Relaxed structures: InAl3P2As2

In InAl3P2As2, one P atom in 12 (next to 3 Al and 1 In) was replaced by Si or Sb. All runs used one cell of 48 atoms, in which the atoms and the lattice relaxed.

InAl3P2As2 (P1), relaxed in r2SCAN:
48
Lattice="2.3164 -8.0228 -6.555 6.9691 8.0229 0.007 4.6527 -8.023 6.5623" pbc="T T T"
P 8.228 -2.006 -5.694
Al 8.086 -6.017 -3.288
Al 8.086 -2.006 -3.288
Al 8.086 2.006 -3.288
Al 4.693 -8.022 -3.25
Al 4.693 -4.011 -3.25
Al 4.693 0.001 -3.25
As 3.478 -6.017 -2.566
As 10.447 -6.017 -2.559
As 3.478 -2.005 -2.566
As 10.447 -2.005 -2.559
P 6.969 -8.023 -2.451
P 6.969 -4.011 -2.451
P 6.969 0 -2.451
P 6.969 4.011 -2.451
Al 6.924 -12.035 -0.008
In 10.502 -10.029 0.018
Al 6.924 -8.024 -0.008
Al 13.893 -8.024 -0.001
In 3.533 -6.017 0.011
In 10.502 -6.017 0.018
Al 6.924 -4.012 -0.008
In 3.533 -2.006 0.011
In 10.502 -2.006 0.018
Al 6.924 -0.001 -0.008
In 3.533 2.006 0.011
Al 6.924 4.011 -0.008
As 9.179 -12.034 0.903
P 5.911 -10.029 0.861
As 9.179 -8.023 0.903
P 5.911 -6.018 0.861
P 12.881 -6.018 0.868
As 2.21 -4.011 0.896
As 9.179 -4.011 0.903
P 5.911 -2.006 0.861
As 2.21 0 0.896
As 9.179 0 0.903
P 5.911 2.005 0.861
Al 5.77 -10.029 3.268
Al 5.77 -6.017 3.268
Al 2.376 -4.011 3.306
Al 9.345 -4.011 3.313
Al 5.77 -2.006 3.268
Al 9.345 0 3.313
As 8.13 -6.017 3.996
As 8.13 -2.005 3.996
P 4.653 -8.023 4.104
P 4.653 -4.011 4.104

Si substituting for P (next to 3 Al and 1 In) in InAl3P2As2 (P1), 1 in 12, relaxed in r2SCAN:
48
Lattice="2.3264 -8.0267 -6.5798 6.9624 8.0199 0.0024 4.6575 -8.0319 6.5877" pbc="T T T"
As 4.534 -4.035 -5.681
P 8.22 -2.027 -5.715
Al 4.7 -8.029 -3.269
Al 8.092 -6.021 -3.312
Al 4.69 -4.013 -3.263
Al 8.078 -2.012 -3.31
Al 4.688 -0.005 -3.267
Al 8.08 2.008 -3.297
As 3.481 -6.024 -2.569
As 10.451 -6.025 -2.568
As 3.481 -2.008 -2.552
As 10.436 -2.016 -2.58
P 6.983 -8.016 -2.496
P 6.972 -4.015 -2.465
P 6.968 -0.005 -2.465
P 6.956 3.995 -2.43
Al 6.909 -7.995 -0.057
Al 6.926 -12.08 -0.046
In 10.497 -10.041 0.018
Al 13.887 -8.052 0.004
In 3.543 -6.027 0.012
In 10.527 -6.017 0.014
Al 6.925 -3.994 -0.019
In 3.553 -2.012 0.02
In 10.561 -2.006 0.006
Al 6.923 0.002 -0.02
In 3.544 1.993 0.001
Al 6.912 3.999 -0.006
Si 5.975 -10.045 0.894
As 9.174 -8.024 0.901
P 12.894 -6.06 0.884
P 5.927 -5.996 0.852
As 2.211 -4.018 0.9
As 9.187 -4.015 0.905
P 5.929 -1.997 0.873
As 2.206 -0.007 0.896
As 9.178 -0.023 0.905
P 5.916 1.999 0.866
Al 5.748 -10.037 3.318
Al 5.77 -6.037 3.261
Al 2.382 -4.013 3.316
Al 9.352 -4.021 3.328
Al 5.77 -2.013 3.282
Al 9.346 -0.008 3.326
As 8.129 -6.029 4.008
As 8.13 -2.015 4.016
P 4.665 -4.038 4.088
P 4.647 -8.019 4.152

Si substituting for P (next to 3 Al and 1 In) in InAl3P2As2 (P1), 1 in 12, relaxed in PBEsol:
48
Lattice="2.3212 -8.0125 -6.5573 6.9502 8.0048 0.0047 4.6522 -8.0173 6.5666" pbc="T T T"
As 4.526 -4.03 -5.664
P 8.201 -2.025 -5.696
Al 4.697 -8.017 -3.25
Al 8.074 -6.008 -3.299
Al 8.059 -2.009 -3.296
Al 4.685 -0.006 -3.252
Al 8.062 2.004 -3.283
Al 4.686 -4.004 -3.247
As 3.473 -6.014 -2.56
As 10.431 -6.014 -2.556
As 10.415 -2.014 -2.566
P 6.975 -8.002 -2.486
P 6.961 -4.009 -2.454
As 3.467 -2.004 -2.545
P 6.958 -0.005 -2.455
P 6.946 3.988 -2.42
Al 6.896 -7.982 -0.057
Al 6.915 -12.058 -0.047
In 10.479 -10.021 0.024
Al 13.858 -8.039 0.007
In 3.537 -6.021 0.017
In 10.517 -6.002 0.022
Al 6.907 -3.988 -0.019
In 3.551 -2.01 0.024
In 10.554 -2.005 0.017
Al 6.906 0.002 -0.021
In 3.543 1.989 0.005
Al 6.894 3.991 -0.005
P 5.915 -5.987 0.847
Si 5.972 -10.027 0.89
As 9.16 -8.003 0.895
P 12.877 -6.048 0.884
As 2.208 -4.012 0.895
As 9.169 -4.006 0.899
P 5.919 -1.993 0.871
As 2.202 -0.008 0.891
As 9.16 -0.03 0.9
P 5.907 1.994 0.864
Al 5.759 -6.028 3.248
Al 5.732 -10.018 3.308
Al 2.386 -4.004 3.312
Al 9.342 -4.014 3.321
Al 5.758 -2.01 3.274
Al 9.336 -0.008 3.321
As 8.115 -6.019 3.996
As 8.116 -2.012 4.004
P 4.643 -8.005 4.139
P 4.664 -4.032 4.075

Sb substituting for P (next to 3 Al and 1 In) in InAl3P2As2 (P1), 1 in 12, relaxed in r2SCAN:
48
Lattice="2.3294 -8.0644 -6.5893 6.9977 8.0646 0.0032 4.6687 -8.0651 6.5938" pbc="T T T"
As 4.588 -4.056 -5.688
P 8.244 -2.036 -5.737
Al 4.711 -8.059 -3.273
Al 8.128 -6.029 -3.326
Al 4.71 -4.034 -3.264
Al 8.105 -2.015 -3.332
Al 4.712 0.005 -3.271
Al 8.125 2.013 -3.291
As 3.496 -6.049 -2.576
As 10.495 -6.043 -2.572
As 10.47 -2.016 -2.628
P 7.018 -8.036 -2.518
P 6.997 -4.024 -2.468
As 3.516 -2.014 -2.539
P 6.997 0 -2.465
P 6.982 4.006 -2.418
Al 7.042 -12.263 -0.086
Al 7.038 -7.901 -0.096
In 10.363 -2.016 -0.056
In 10.529 -10.08 0.006
Al 13.941 -8.092 0.023
In 3.536 -6.056 0.007
In 10.584 -6.024 0.013
Al 6.932 -4.01 -0.012
In 3.567 -2.021 0.042
Al 6.937 0.019 -0.009
In 3.563 1.997 0.009
Al 6.943 4.017 0.011
P 5.922 -6.005 0.842
Sb 5.927 -10.081 0.854
As 9.259 -8.033 0.898
P 12.951 -6.095 0.889
As 9.179 -4.065 0.91
As 2.221 -4.035 0.898
P 5.95 -1.997 0.873
As 2.222 -0.007 0.899
As 9.177 0.028 0.916
P 5.935 2.018 0.864
Al 5.808 -6.064 3.255
Al 2.386 -4.038 3.314
Al 9.378 -4.032 3.329
Al 5.808 -2.014 3.279
Al 9.38 0.001 3.334
Al 5.778 -10.084 3.477
As 8.165 -6.051 4.014
As 8.167 -2.016 4.014
P 4.691 -4.062 4.073
P 4.656 -8.043 4.172

Sb substituting for P (next to 3 Al and 1 In) in InAl3P2As2 (P1), 1 in 12, relaxed in PBEsol:
48
Lattice="2.3212 -8.0509 -6.5725 6.9804 8.0512 0.0056 4.6595 -8.0518 6.5797" pbc="T T T"
As 4.573 -4.047 -5.672
P 8.217 -2.034 -5.722
Al 4.704 -8.046 -3.259
Al 8.104 -6.018 -3.317
Al 8.08 -2.012 -3.323
Al 4.704 0.006 -3.256
Al 8.101 2.011 -3.279
Al 4.701 -4.026 -3.249
As 3.486 -6.039 -2.569
As 10.468 -6.034 -2.562
As 10.443 -2.013 -2.62
P 7.003 -8.024 -2.512
P 6.982 -4.018 -2.459
As 3.506 -2.01 -2.53
P 6.982 0 -2.457
P 6.967 3.998 -2.409
Al 7.022 -12.245 -0.089
Al 7.017 -7.885 -0.098
In 10.334 -2.014 -0.052
In 10.502 -10.062 0.009
Al 13.902 -8.08 0.027
In 3.526 -6.047 0.009
In 10.562 -6.015 0.017
Al 6.909 -4.003 -0.014
In 3.561 -2.017 0.045
Al 6.915 0.019 -0.011
In 3.555 1.995 0.012
Al 6.922 4.01 0.012
P 5.904 -5.995 0.84
Sb 5.914 -10.065 0.853
As 9.235 -8.019 0.9
P 12.919 -6.086 0.893
As 9.155 -4.063 0.911
As 2.216 -4.027 0.897
P 5.937 -1.992 0.873
As 2.217 -0.007 0.898
As 9.153 0.028 0.918
P 5.92 2.014 0.863
Al 5.793 -6.056 3.247
Al 2.387 -4.032 3.312
Al 9.363 -4.024 3.328
Al 5.792 -2.011 3.273
Al 9.364 0.001 3.334
Al 5.762 -10.067 3.474
As 8.147 -6.04 4.009
As 8.149 -2.012 4.007
P 4.686 -4.056 4.062
P 4.65 -8.027 4.165
